In2SnGeGa2Te6 (Amm2)

This crystal was built from InGeGaTe3 (I4mm; itself made from InTe by substitution) by replacing 50% of the Ge by Sn in an ordered pattern.

How was it computed?
r2SCAN: meta-GGA DFT (our DFT code), gave the structure
HSE06: hybrid DFT (our DFT code), relaxed for itself
PBEsol: plane-wave DFT (our DFT code), relaxed for itself
PET-OMAD-S: machine-learned potential, relaxed for itself

Computing times, on virtual CPUs of a shared AMD EPYC server
Method | k-points | One run
r2SCAN (our DFT code) | 5×5×5 | 2.9 min on 1 CPU
r2SCAN (VASP) | 5×5×5 | not given
PBEsol (our DFT code) | 5×5×5 | 2.1 min on 1 CPU
r2SCAN+SOC (our DFT code) | 5×5×5 | 4.4 min on 4 CPUs
HSE06 (our DFT code) | 5×5×5 | 2.7 min on 8 CPUs
HISS (our DFT code) | 5×5×5 | 3.8 min on 8 CPUs
PET-OMAD-S | n/a | under 1 s on 1 CPU
One run is the wall time to compute the 12-atom cell from scratch, at fixed geometry with those k-points, plus any analysis of its bands, orbitals and charges, which differs between methods.

HSE06 tends to make a metal's bands too wide and its moments too large, so a GGA is often nearer to measurement. The density of states is a broadened average over interpolated bands, and can be 20% or more from the value at the Fermi level itself.

Where are the atoms?
The crystal is orthorhombic, Amm2 (No. 38), with a = 6.048 Å, b = 6.075 Å, c = 18.828 Å. Its sites are Ga 2a (0, 0, 0.3373), 2b (1/2, 0, 0.8331); Sn 2b (1/2, 0, 0.1682); Ge 2a (0, 0, 0.6790); In 2a (0, 0, 0.0102), 2b (1/2, 0, 0.5029); Te 2b (1/2, 0, 0.3292), 2a (0, 0, 0.8253), 2a (0, 0, 0.1684), 2b (1/2, 0, 0.6647), 2a (0, 0, 0.4914), 2b (1/2, 0, 0.9903).

What does the calculation predict?
Property | r2SCAN | HSE06 | PBEsol | PET-OMAD-S
Formation energy (eV/atom) | −0.219 | −0.216 | −0.202 | −0.221
Volume per atom (Å³) | 28.82 | 28.67 | 27.50 | 27.32
Density of states within 0.4 eV of E_F (states/eV per atom) | 0.39 | 0.33 | 0.42 | n/a

It has no band gap in r2SCAN. It has none in HSE06 or HISS either. BEEF-vdW in the program VASP disagrees on the volume per atom, giving 31.07 Å³.

What is known of its stability?
At 0 K, PBEsol finds a vibration that is very soft or unstable. Its r2SCAN energy of mixing from InGeGaTe3 and InSnGaTe3 in the I4mm structure is +5 meV/atom.